Crystal record: AgBS2 (P21)

The starting structure is a calculated one from the Alexandria database (agm003615034).

We optimised the atoms and lattice with plane-wave PBEsol in VASP, keeping the symmetry. We then ran G0W0@HSE06 (VASP) on the result. For comparison we relaxed it with the machine-learned potential PET-OMAD-S.

Computing times, on virtual CPUs of a shared AMD EPYC server
Method | k-points | One run
PBEsol (VASP) | 6×6×4 | not given
SCAN0 (VASP) | 4×3×2 | not given
HSE06 (Quantum ESPRESSO) | 4×3×2 | 5.5 min on 16 CPUs
G0W0@HSE06 (VASP) | 3×3×2 | not given
evGW0@PBEsol (VASP) | 3×3×2 | not given
PET-OMAD-S | n/a | under 1 s on 1 CPU
One run is the wall time to compute the 8-atom cell from scratch, at fixed geometry with those k-points, plus any analysis of its bands, orbitals and charges, which differs between methods.

The G0W0@HSE06 k-mesh misses a band edge, which was reached by a step of 0.08 eV along the PBEsol bands. The formation energy's elemental references include the S8 molecule. The thermal expansion is from quasi-harmonic theory to first order, for the perfect crystal. Against 85 measured crystals, PBEsol's mean coefficient was typically 8% off in insulators and 12% in metals, mostly too low, and one time in ten a quarter off or more. The phonons were computed in supercells, with k-meshes of their own. The learned potential's expansion is only a rough guide: typically 10% off PBEsol's, and at times a third or more.

Band gap (eV): PBEsol gives 1.22, G0W0@HSE06 gives 2.48
Formation energy (eV/atom): PBEsol gives −0.229
Volume per atom (Å³): PBEsol gives 17.79, PET-OMAD-S gives 17.79
Mean linear thermal expansion coefficient at 300 K (10⁻⁶/K): PBEsol gives 18.2, PET-OMAD-S gives 17.9

In PBEsol the gap is indirect; the valence edge is mainly S p and Ag d. The self-consistent evGW0@PBEsol in the program VASP gives a band gap of 2.22 eV.

At 0 K, PBEsol finds no imaginary vibration at the zone centre.

The crystal is monoclinic, P21 (No. 4), with a = 4.362 Å, b = 4.588 Å, c = 7.135 Å, β = 94.7°. Its sites are B 2a (0.083, 0.139, 0.627); S 2a (0.204, 0.343, 0.416), 2a (0.297, 0.204, 0.848); Ag 2a (0.190, 0.972, 0.154).